Sc4S3N (Pm-3m)

Sc4S3N was modelled from ScS (Fm-3m) by replacing 25% of the S by N in an ordered pattern.

How was it computed?
Structure relaxed by PBEsol in the program VASP. Relaxed separately: the machine-learned potential PET-OMAD-S.

Computing times, on virtual CPUs of a shared server
Method | k-points | One run
PBEsol (VASP) | 7×7×7 | 64 s on 1 CPU
rSCAN (VASP) | 7×7×7 | 2.5 min on 1 CPU
PET-OMAD-S | n/a | under 1 s on 1 CPU
One run is the wall time to compute the 8-atom cell from scratch, at fixed geometry with those k-points, plus any analysis of its bands, orbitals and charges, which differs between methods.

A machine-learned potential finds that this structure, once disturbed, distorts and gains at least 47 meV per atom. The density of states is a broadened average over interpolated bands, and can be 20% or more from the value at the Fermi level itself. PBEsol: This metal's shear constants change too much with the k-mesh or smearing to give. The formation energy's elemental references include the S8 molecule.

Where are the atoms?
Cubic, Pm-3m (No. 221), with a = 5.005 Å
N 1a (0, 0, 0)
S 3c (0, 1/2, 1/2)
Sc 1b (1/2, 1/2, 1/2), 3d (0, 0, 1/2)

What is known of its stability?
At 0 K, PBEsol finds it unstable, with imaginary vibration at the zone centre (down to 144i cm⁻¹).

What does the calculation predict?
Property | PBEsol | PET-OMAD-S
Formation energy (eV/atom) | −1.821 | −1.852
Volume per atom (Å³) | 15.67 | 15.53
Bulk modulus (GPa) | 127 | 116
Density of states within 0.4 eV of E_F (states/eV per atom) | 0.38 | n/a

It has no band gap in PBEsol, and the states at the Fermi level are mainly Sc d.